Relaxed structures: Ti2Ta2Ru3Cu

One point defect at a time was put into Ti2Ta2Ru3Cu: Ti vacancy (next to 3 Cu and 5 Ru); Ta-on-Ru antisite (site 2 of 3). The perfect cell has 32 atoms. Its lattice was held, and the atoms relaxed.

Ti2Ta2Ru3Cu (R3m), relaxed in r2SCAN+D3(BJ)-ATM:
{"group": "R3m", "cell": {"a": 4.381, "c": 21.531}, "sites": [["Cu", "3a", 0, 0, 0.6237], ["Ru", "3a", 0, 0, 0.1253], ["Ru", "3a", 0, 0, 0.3751], ["Ru", "3a", 0, 0, 0.8758], ["Ta", "3a", 0, 0, 0.0004], ["Ta", "3a", 0, 0, 0.4999], ["Ti", "3a", 0, 0, 0.2506], ["Ti", "3a", 0, 0, 0.7494]]}

A neutral Ti vacancy (next to 3 Cu and 5 Ru) in Ti2Ta2Ru3Cu (R3m), 32-atom cell, relaxed in r2SCAN:
{"group": "R3m", "cell": {"a": 8.782, "c": 21.579}, "sites": [["Cu", "3a", 0, 0, 0.6224], ["Cu", "9b", 0.2036, 0.1018, 0.2783], ["Ru", "3a", 0, 0, 0.1253], ["Ru", "3a", 0, 0, 0.3796], ["Ru", "3a", 0, 0, 0.8756], ["Ru", "9b", 0.0015, 0.5008, 0.3777], ["Ru", "9b", 0.1674, 0.3347, 0.4603], ["Ru", "9b", 0.1703, 0.3407, 0.2093], ["Ta", "3a", 0, 0, 0.5008], ["Ta", "3a", 0, 0, 0.9987], ["Ta", "9b", 0.1693, 0.3385, 0.8354], ["Ta", "9b", 0.17, 0.34, 0.3362], ["Ti", "3a", 0, 0, 0.7528], ["Ti", "9b", 0.0015, 0.5008, 0.7468], ["Ti", "9b", 0.1718, 0.3435, 0.5875]]}

A neutral Ti vacancy (next to 3 Cu and 5 Ru) in Ti2Ta2Ru3Cu (R3m), 32-atom cell, relaxed in PBEsol (doubtful: a reported test of magnetic order or of stability may not show what is said of it):
{"group": "R3m", "cell": {"a": 8.735, "c": 21.447}, "sites": [["Cu", "3a", 0, 0, 0.3779], ["Cu", "9b", 0.1034, 0.2068, 0.7213], ["Ru", "3a", 0, 0, 0.1248], ["Ru", "3a", 0, 0, 0.6207], ["Ru", "3a", 0, 0, 0.8744], ["Ru", "9b", 0.0007, 0.5004, 0.8729], ["Ru", "9b", 0.007, 0.5035, 0.124], ["Ru", "9b", 0.1675, 0.335, 0.9556], ["Ta", "3a", 0, 0, 0.0013], ["Ta", "3a", 0, 0, 0.4994], ["Ta", "9b", 0.0048, 0.5024, 0.4983], ["Ta", "9b", 0.0073, 0.5036, 0.9968], ["Ti", "3a", 0, 0, 0.2471], ["Ti", "9b", 0.0111, 0.5055, 0.7459], ["Ti", "9b", 0.1677, 0.3354, 0.5867]]}

A neutral Ti vacancy (next to 3 Cu and 5 Ru) in Ti2Ta2Ru3Cu (R3m), 32-atom cell, relaxed in r2SCAN+D3(BJ)-ATM:
{"group": "R3m", "cell": {"a": 8.762, "c": 21.531}, "sites": [["Cu", "3a", 0, 0, 0.6223], ["Cu", "9b", 0.2047, 0.1024, 0.2785], ["Ru", "3a", 0, 0, 0.1254], ["Ru", "3a", 0, 0, 0.3796], ["Ru", "3a", 0, 0, 0.8756], ["Ru", "9b", 0.0015, 0.5008, 0.3776], ["Ru", "9b", 0.1673, 0.3347, 0.4603], ["Ru", "9b", 0.1703, 0.3405, 0.2093], ["Ta", "3a", 0, 0, 0.5008], ["Ta", "3a", 0, 0, 0.9986], ["Ta", "9b", 0.1693, 0.3386, 0.8354], ["Ta", "9b", 0.1701, 0.3401, 0.3362], ["Ti", "3a", 0, 0, 0.7528], ["Ti", "9b", 0.0018, 0.5009, 0.7467], ["Ti", "9b", 0.1718, 0.3436, 0.5875]]}

A neutral Ta-on-Ru antisite (site 2 of 3) in Ti2Ta2Ru3Cu (R3m), 32-atom cell, relaxed in r2SCAN:
{"group": "R3m", "cell": {"a": 8.782, "c": 21.579}, "sites": [["Cu", "3a", 0, 0, 0.6239], ["Cu", "9b", 0.1679, 0.3358, 0.9585], ["Ru", "3a", 0, 0, 0.3743], ["Ru", "3a", 0, 0, 0.8752], ["Ru", "9b", 0.0008, 0.5004, 0.1248], ["Ru", "9b", 0.0039, 0.5019, 0.3734], ["Ru", "9b", 0.1687, 0.3373, 0.2101], ["Ta", "3a", 0, 0, 0.1249], ["Ta", "3a", 0, 0, 0.4999], ["Ta", "3a", 0, 0, 0.9992], ["Ta", "9b", 0.002, 0.501, 0.5004], ["Ta", "9b", 0.1672, 0.3343, 0.3336], ["Ti", "3a", 0, 0, 0.2502], ["Ti", "3a", 0, 0, 0.7496], ["Ti", "9b", 0.1667, 0.3334, 0.0832], ["Ti", "9b", 0.1669, 0.3338, 0.5835]]}

A neutral Ta-on-Ru antisite (site 2 of 3) in Ti2Ta2Ru3Cu (R3m), 32-atom cell, relaxed in PBEsol:
{"group": "R3m", "cell": {"a": 8.735, "c": 21.447}, "sites": [["Cu", "3a", 0, 0, 0.3759], ["Cu", "9b", 0.0027, 0.5013, 0.3746], ["Ru", "3a", 0, 0, 0.125], ["Ru", "3a", 0, 0, 0.6257], ["Ru", "9b", 0.0039, 0.502, 0.1233], ["Ru", "9b", 0.1671, 0.3342, 0.2086], ["Ru", "9b", 0.1685, 0.3371, 0.96], ["Ta", "3a", 0, 0, 0.0007], ["Ta", "3a", 0, 0, 0.5002], ["Ta", "3a", 0, 0, 0.8751], ["Ta", "9b", 0.001, 0.5005, 0.9996], ["Ta", "9b", 0.1676, 0.3352, 0.8331], ["Ti", "3a", 0, 0, 0.25], ["Ti", "3a", 0, 0, 0.7501], ["Ti", "9b", 0.0007, 0.5003, 0.7501], ["Ti", "9b", 0.1668, 0.3335, 0.5832]]}

A neutral Ta-on-Ru antisite (site 2 of 3) in Ti2Ta2Ru3Cu (R3m), 32-atom cell, relaxed in r2SCAN+D3(BJ)-ATM:
{"group": "R3m", "cell": {"a": 8.762, "c": 21.531}, "sites": [["Cu", "3a", 0, 0, 0.624], ["Cu", "9b", 0.1679, 0.3357, 0.9586], ["Ru", "3a", 0, 0, 0.3743], ["Ru", "3a", 0, 0, 0.8752], ["Ru", "9b", 0.0008, 0.5004, 0.1248], ["Ru", "9b", 0.0038, 0.5019, 0.3734], ["Ru", "9b", 0.1686, 0.3373, 0.2101], ["Ta", "3a", 0, 0, 0.1249], ["Ta", "3a", 0, 0, 0.5], ["Ta", "3a", 0, 0, 0.9992], ["Ta", "9b", 0.002, 0.501, 0.5004], ["Ta", "9b", 0.1671, 0.3343, 0.3336], ["Ti", "3a", 0, 0, 0.2502], ["Ti", "3a", 0, 0, 0.7496], ["Ti", "9b", 0.1667, 0.3333, 0.0832], ["Ti", "9b", 0.1669, 0.3338, 0.5835]]}
